Relaxed structures: ZrMoN2

Biaxial strain was applied to ZrMoN2 in the (0001) plane. Positive strain is tensile. Indices refer to the conventional cell of the ordered crystal (P-6m2). The atoms and the rest of the lattice relaxed, so that the only stress is the imposed one.

ZrMoN2 (P-6m2), -1% biaxial strain in the (0001) plane, relaxed in PBEsol (VASP):
{"group": "P-6m2", "cell": {"a": 2.949, "c": 5.64}, "sites": [["Mo", "1d", "1/3", "2/3", 0.5], ["N", "2g", 0, 0, 0.2738], ["Zr", "1e", "2/3", "1/3", 0]]}

ZrMoN2 (P-6m2), -0.5% biaxial strain in the (0001) plane, relaxed in PBEsol (VASP):
{"group": "P-6m2", "cell": {"a": 2.964, "c": 5.61}, "sites": [["Mo", "1d", "1/3", "2/3", 0.5], ["N", "2g", 0, 0, 0.2728], ["Zr", "1e", "2/3", "1/3", 0]]}

ZrMoN2 (P-6m2), +0.5% biaxial strain in the (0001) plane, relaxed in PBEsol (VASP):
{"group": "P-6m2", "cell": {"a": 2.994, "c": 5.55}, "sites": [["Mo", "1c", "1/3", "2/3", 0], ["N", "2g", 0, 0, 0.2294], ["Zr", "1f", "2/3", "1/3", 0.5]]}

ZrMoN2 (P-6m2), +1% biaxial strain in the (0001) plane, relaxed in PBEsol (VASP):
{"group": "P-6m2", "cell": {"a": 3.008, "c": 5.521}, "sites": [["Mo", "1c", "1/3", "2/3", 0], ["N", "2g", 0, 0, 0.2306], ["Zr", "1f", "2/3", "1/3", 0.5]]}

ZrMoN2 (P-6m2), +1% biaxial strain in the (0001) plane, other dimensions held, relaxed in PBEsol (VASP):
{"group": "P-6m2", "cell": {"a": 3.008, "c": 5.578}, "sites": [["Mo", "1d", "1/3", "2/3", 0.5], ["N", "2g", 0, 0, 0.271], ["Zr", "1e", "2/3", "1/3", 0]]}
